Relaxed structures: InAl3P2Sb2

In InAl3P2Sb2, every Al atom was replaced by B or Ga. Each began in the structure of InAl3P2Sb2, and the atoms and the lattice relaxed within its symmetry.

InAl3P2Sb2 (R3m), relaxed in PBE:
{"group": "R3m", "cell": {"a": 4.228, "c": 41.389}, "sites": [["Al", "3a", 0, 0, 0.2481], ["Al", "3a", 0, 0, 0.5076], ["Al", "3a", 0, 0, 0.7521], ["In", "3a", 0, 0, 0.9929], ["P", "3a", 0, 0, 0.3054], ["P", "3a", 0, 0, 0.5653], ["Sb", "3a", 0, 0, 0.0617], ["Sb", "3a", 0, 0, 0.8168]]}

InGa3P2Sb2 (R3m), relaxed in PBE:
{"group": "R3m", "cell": {"a": 4.228, "c": 41.427}, "sites": [["Ga", "3a", 0, 0, 0.2479], ["Ga", "3a", 0, 0, 0.5072], ["Ga", "3a", 0, 0, 0.7524], ["In", "3a", 0, 0, 0.9931], ["P", "3a", 0, 0, 0.3057], ["P", "3a", 0, 0, 0.5647], ["Sb", "3a", 0, 0, 0.0622], ["Sb", "3a", 0, 0, 0.8168]]}

InGa3P2Sb2 (R3m), held on the lattice of InAl3P2Sb2, relaxed in r2SCAN:
{"group": "R3m", "cell": {"a": 4.197, "c": 41.081}, "sites": [["Ga", "3a", 0, 0, 0.2476], ["Ga", "3a", 0, 0, 0.4931], ["Ga", "3a", 0, 0, 0.752], ["In", "3a", 0, 0, 0.0068], ["P", "3a", 0, 0, 0.4355], ["P", "3a", 0, 0, 0.6943], ["Sb", "3a", 0, 0, 0.1832], ["Sb", "3a", 0, 0, 0.9376]]}

InGa3P2Sb2 (R3m), held on the lattice of InAl3P2Sb2, relaxed in PBE:
{"group": "R3m", "cell": {"a": 4.228, "c": 41.375}, "sites": [["Ga", "3a", 0, 0, 0.2479], ["Ga", "3a", 0, 0, 0.5071], ["Ga", "3a", 0, 0, 0.7524], ["In", "3a", 0, 0, 0.9931], ["P", "3a", 0, 0, 0.3057], ["P", "3a", 0, 0, 0.5647], ["Sb", "3a", 0, 0, 0.0622], ["Sb", "3a", 0, 0, 0.8168]]}
